Relaxed structures: HfTa2Nb2

One point defect at a time was put into HfTa2Nb2: Nb vacancy; Ta-on-Hf antisite. The perfect cell has 35 atoms. Its lattice was held, and the atoms relaxed.

HfTa2Nb2 (R-3m), relaxed in PBEsol:
{"group": "R-3m", "cell": {"a": 4.7, "c": 14.292}, "sites": [["Hf", "3a", 0, 0, 0], ["Nb", "6c", 0, 0, 0.4066], ["Ta", "6c", 0, 0, 0.2049]]}

HfTa2Nb2 (R-3m), relaxed in r2SCAN+SOC:
{"group": "R-3m", "cell": {"a": 4.742, "c": 14.408}, "sites": [["Hf", "3a", 0, 0, 0], ["Nb", "6c", 0, 0, 0.4074], ["Ta", "6c", 0, 0, 0.2051]]}

A neutral Nb vacancy in HfTa2Nb2 (R-3m), 35-atom cell, relaxed in r2SCAN:
{"group": "R3", "cell": {"a": 12.551, "c": 14.415}, "sites": [["Hf", "3a", 0, 0, 0.9992], ["Hf", "9b", 0.0499, 0.8195, 0.6681], ["Hf", "9b", 0.1721, 0.4645, 0.0076], ["Nb", "3a", 0, 0, 0.5444], ["Nb", "9b", 0.0468, 0.8008, 0.2571], ["Nb", "9b", 0.0475, 0.8066, 0.071], ["Nb", "9b", 0.1372, 0.4204, 0.4091], ["Nb", "9b", 0.1393, 0.4287, 0.597], ["Ta", "3a", 0, 0, 0.1994], ["Ta", "3a", 0, 0, 0.7974], ["Ta", "9b", 0.0457, 0.8119, 0.8726], ["Ta", "9b", 0.0493, 0.8094, 0.464], ["Ta", "9b", 0.1391, 0.4226, 0.2072], ["Ta", "9b", 0.1442, 0.4308, 0.7974]]}

A neutral Nb vacancy in HfTa2Nb2 (R-3m), 35-atom cell, relaxed in PBEsol:
{"group": "R3", "cell": {"a": 12.434, "c": 14.292}, "sites": [["Hf", "3a", 0, 0, 0.9992], ["Hf", "9b", 0.0492, 0.8182, 0.6682], ["Hf", "9b", 0.1684, 0.46, 0.0069], ["Nb", "3a", 0, 0, 0.5458], ["Nb", "9b", 0.0468, 0.801, 0.2579], ["Nb", "9b", 0.0472, 0.8069, 0.0707], ["Nb", "9b", 0.1379, 0.4218, 0.4083], ["Nb", "9b", 0.1398, 0.4286, 0.5976], ["Ta", "3a", 0, 0, 0.2], ["Ta", "3a", 0, 0, 0.7963], ["Ta", "9b", 0.0464, 0.8113, 0.8727], ["Ta", "9b", 0.0494, 0.8096, 0.4641], ["Ta", "9b", 0.1388, 0.4222, 0.2073], ["Ta", "9b", 0.1438, 0.4304, 0.797]]}

A neutral Ta-on-Hf antisite in HfTa2Nb2 (R-3m), 35-atom cell, relaxed in r2SCAN:
{"group": "R-3", "cell": {"a": 12.551, "c": 14.415}, "sites": [["Hf", "18f", 0.0477, 0.8098, 0.6666], ["Nb", "6c", 0, 0, 0.4072], ["Nb", "18f", 0.0471, 0.8131, 0.0711], ["Nb", "18f", 0.048, 0.8095, 0.2576], ["Ta", "3a", 0, 0, 0], ["Ta", "6c", 0, 0, 0.201], ["Ta", "18f", 0.0467, 0.8094, 0.4613], ["Ta", "18f", 0.0475, 0.8095, 0.872]]}

A neutral Ta-on-Hf antisite in HfTa2Nb2 (R-3m), 35-atom cell, relaxed in PBEsol:
{"group": "R-3", "cell": {"a": 12.434, "c": 14.292}, "sites": [["Hf", "18f", 0.0477, 0.8098, 0.6665], ["Nb", "6c", 0, 0, 0.4065], ["Nb", "18f", 0.0472, 0.8127, 0.0709], ["Nb", "18f", 0.0481, 0.8096, 0.2588], ["Ta", "3a", 0, 0, 0], ["Ta", "6c", 0, 0, 0.2015], ["Ta", "18f", 0.0468, 0.8094, 0.4614], ["Ta", "18f", 0.0477, 0.8096, 0.8718]]}

A neutral Ta-on-Hf antisite in HfTa2Nb2 (R-3m), 35-atom cell, relaxed in r2SCAN+SOC:
{"group": "R-3", "cell": {"a": 12.546, "c": 14.408}, "sites": [["Hf", "18f", 0.0477, 0.8097, 0.6666], ["Nb", "6c", 0, 0, 0.4073], ["Nb", "18f", 0.0472, 0.813, 0.0713], ["Nb", "18f", 0.0479, 0.8095, 0.2576], ["Ta", "3a", 0, 0, 0], ["Ta", "6c", 0, 0, 0.2012], ["Ta", "18f", 0.0466, 0.8093, 0.4612], ["Ta", "18f", 0.0475, 0.8095, 0.8721]]}
